Relaxed structures: In2GaAs3

One point defect at a time was put into In2GaAs3: As vacancy (site 1 of 6); In vacancy (site 3 of 4). The perfect cell has 36 atoms. Its lattice was held, and the atoms relaxed.

A neutral As vacancy (site 1 of 6) in In2GaAs3 (Cm), 36-atom cell, relaxed in PBE:
35
Lattice="-10.1743 0 -0.0789 -2.0845 -6.3866 -7.6504 2.0845 -6.3866 7.6504" pbc="T T T"
As -7.488 -6.383 -6.237
As -3.178 -6.25 -5.26
In -5.672 -6.362 -4.288
As -10.273 -8.515 -3.645
As -10.217 -4.303 -3.645
Ga -1.517 -6.405 -3.362
As -6.19 -8.515 -2.846
As -6.106 -4.202 -2.828
Ga -8.475 -8.515 -1.833
Ga -8.44 -4.269 -1.817
As -2.641 -10.609 -1.145
As -2.641 -6.422 -1.145
As -2.692 -2.129 -1.114
In -4.276 -8.515 -1.032
In -4.228 -4.313 -0.954
As -8.689 -2.129 -0.467
As -8.747 -10.599 -0.426
As -8.747 -6.431 -0.426
In -0.868 -2.129 0.889
In -0.96 -10.247 0.977
In -0.96 -6.783 0.977
As -5.35 -8.515 1.394
As -5.404 -4.261 1.414
In -6.937 -10.619 1.559
In -6.937 -6.412 1.559
In -6.96 -2.129 1.603
As -1.094 -4.395 2.39
In -3.376 -8.515 3.202
In -3.587 -4.282 3.362
As -8.133 -6.341 4.006
Ga 0.567 -4.239 4.288
Ga 1.023 -8.515 4.72
As -4.022 -6.442 4.823
Ga -6.356 -6.376 5.834
In -2.143 -6.331 6.697

A neutral In vacancy (site 3 of 4) in In2GaAs3 (Cm), 36-atom cell, relaxed in PBE:
35
Lattice="-10.1743 0 -0.0789 -2.0845 -6.3866 -7.6504 2.0845 -6.3866 7.6504" pbc="T T T"
As -7.378 -6.387 -6.526
As -3.168 -6.387 -5.232
In -5.732 -6.387 -4.398
As -10.243 -8.513 -3.625
As -10.243 -4.26 -3.625
Ga -1.462 -6.387 -3.372
As -6.145 -8.497 -2.792
As -6.145 -4.276 -2.792
Ga -8.455 -8.516 -1.821
Ga -8.455 -4.257 -1.821
As -2.743 -10.866 -1.162
As -2.646 -6.387 -1.169
As -2.743 -1.907 -1.162
In -4.192 -8.601 -0.941
In -4.192 -4.173 -0.941
As -8.668 -10.644 -0.462
As -8.678 -6.387 -0.456
As -8.668 -2.129 -0.462
In -0.915 -10.638 0.785
In -0.915 -2.135 0.785
In -0.871 -6.387 0.859
As -5.36 -8.509 1.46
As -5.36 -4.264 1.46
In -6.899 -10.686 1.583
In -6.943 -6.387 1.587
In -6.899 -2.087 1.583
As -1.129 -8.521 2.447
As -1.129 -4.252 2.447
In -3.619 -8.39 3.519
In -3.619 -4.383 3.519
As -8.138 -6.387 4.01
Ga 0.592 -8.485 4.313
Ga 0.592 -4.288 4.313
As -3.832 -6.387 5.276
Ga -6.277 -6.387 5.756
